Crystal record: Rb2ZnSeSO6 (R-3m)

Rb2ZnSeSO6 was built from Rb2CdSe2O6 (R-3m) by replacing 50% of the Se by S in an ordered pattern, then rearranging the S and Se atoms into a pattern of space group R-3m, then replacing Cd by Zn.

The geometry is from r2SCAN (VASP, 520 eV cutoff) under symmetry constraints. Single-point runs followed with the hybrid HSE06 (VASP). Values from PBEsol (VASP) and the machine-learned potential SevenNet-0 follow a separate relaxation.

Computing times, on virtual CPUs of a shared server
Method | k-points | One run
r2SCAN (VASP) | 4×4×4 | 5.2 min on 12 CPUs
PBEsol (VASP) | 4×4×4 | 4 min on 2 CPUs
LAK (VASP) | 4×4×4 | 5.8 min on 8 CPUs
HSE06 (VASP) | 2×2×2 | 12 min on 4 CPUs
SevenNet-0 | n/a | under 1 s on 1 CPU
One run is the wall time to compute the 22-atom cell from scratch, at fixed geometry with those k-points, plus any analysis of its bands, orbitals and charges, which differs between methods.

The formation energy's elemental references include the S8 molecule.

The crystal is trigonal, R-3m (No. 166, hexagonal axes), with a = 5.493 Å, c = 38.749 Å. Its sites are O 18h (0.0352, 0.5176, 0.1183), 18h (0.3228, 0.1614, 0.0483); S 6c (0, 0, 0.4359); Se 6c (0, 0, 0.0674); Rb 6c (0, 0, 0.1525), 6c (0, 0, 0.3503); Zn 6c (0, 0, 0.2518). Zn has 6 O at 2.08 to 2.26 Å; S has 3 O at 1.54 Å.

Band gap (eV): r2SCAN gives 4.41, HSE06 gives 5.49, PBEsol gives 3.80
Formation energy (eV/atom): PBEsol gives −1.505, SevenNet-0 gives −1.444
Volume per atom (Å³): r2SCAN gives 15.34, PBEsol gives 15.20, SevenNet-0 gives 15.90
Bulk modulus (GPa): SevenNet-0 gives 44
Harmonic-mean electron mass (m_e): r2SCAN gives 0.603, PBEsol gives 0.582

In r2SCAN the gap is indirect; the valence edge is mainly O p and S p; the conduction edge is mainly Zn s and O s.

At 0 K, SevenNet-0 finds no imaginary vibration at the zone centre.